Relaxed structures: TaNbCo4

In TaNbCo4, the spins of the Co atoms were started parallel, alternating in sign from one plane of Co to the next, or absent. Indices refer to the conventional cell of the ordered crystal (R-3m). On the cubic axes of the simpler crystal in which Nb and Ta aren't told apart, (11-20) is of the type {110}. The atoms, the lattice and the sizes of the moments relaxed in each state.

TaNbCo4 (R-3m), spins ferromagnetic, relaxed in PBEsol (GPAW):
{"group": "R-3m", "cell": {"a": 4.704, "c": 23.054}, "sites": [["Co", "6c", 0, 0, 0.2499], ["Co", "9d", 0, 0.5, 0.5], ["Co", "9e", 0, 0.5, 0], ["Nb", "6c", 0, 0, 0.0622], ["Ta", "6c", 0, 0, 0.4371]]}

TaNbCo4 (R-3m), spins alternating (11-20) planes, relaxed in PBEsol (GPAW):
{"group": "R-3m", "cell": {"a": 4.704, "c": 23.054}, "sites": [["Co", "6c", 0, 0, 0.2499], ["Co", "9d", 0, 0.5, 0.5], ["Co", "9e", 0, 0.5, 0], ["Nb", "6c", 0, 0, 0.0622], ["Ta", "6c", 0, 0, 0.4371]]}

TaNbCo4 (R-3m), no spin, relaxed in PBEsol (GPAW):
{"group": "R-3m", "cell": {"a": 4.703, "c": 23.047}, "sites": [["Co", "6c", 0, 0, 0.2499], ["Co", "9d", 0, 0.5, 0.5], ["Co", "9e", 0, 0.5, 0], ["Nb", "6c", 0, 0, 0.0623], ["Ta", "6c", 0, 0, 0.4372]]}
